Relaxed structures: GaAlP2

Hydrostatic pressure was applied to GaAlP2. The atoms and the lattice relaxed at each pressure.

GaAlP2 (P3m1), at 0.5 GPa, relaxed in PBE (VASP):
{"group": "P3m1", "cell": {"a": 3.875, "c": 6.377}, "sites": [["Al", "1a", 0, 0, 0.999], ["Ga", "1b", "1/3", "2/3", 0.5005], ["P", "1a", 0, 0, 0.3734], ["P", "1b", "1/3", "2/3", 0.8751]]}

GaAlP2 (P3m1), at 1 GPa, relaxed in PBE (VASP):
{"group": "P3m1", "cell": {"a": 3.868, "c": 6.364}, "sites": [["Al", "1a", 0, 0, 0.999], ["Ga", "1b", "1/3", "2/3", 0.5005], ["P", "1a", 0, 0, 0.3734], ["P", "1b", "1/3", "2/3", 0.8751]]}

GaAlP2 (P3m1), at 1.5 GPa, relaxed in PBE (VASP):
{"group": "P3m1", "cell": {"a": 3.86, "c": 6.352}, "sites": [["Al", "1a", 0, 0, 0.999], ["Ga", "1b", "1/3", "2/3", 0.5006], ["P", "1a", 0, 0, 0.3734], ["P", "1b", "1/3", "2/3", 0.875]]}

GaAlP2 (P3m1), at 2 GPa, relaxed in PBE (VASP):
{"group": "P3m1", "cell": {"a": 3.852, "c": 6.34}, "sites": [["Al", "1a", 0, 0, 0.9991], ["Ga", "1b", "1/3", "2/3", 0.5006], ["P", "1a", 0, 0, 0.3734], ["P", "1b", "1/3", "2/3", 0.875]]}
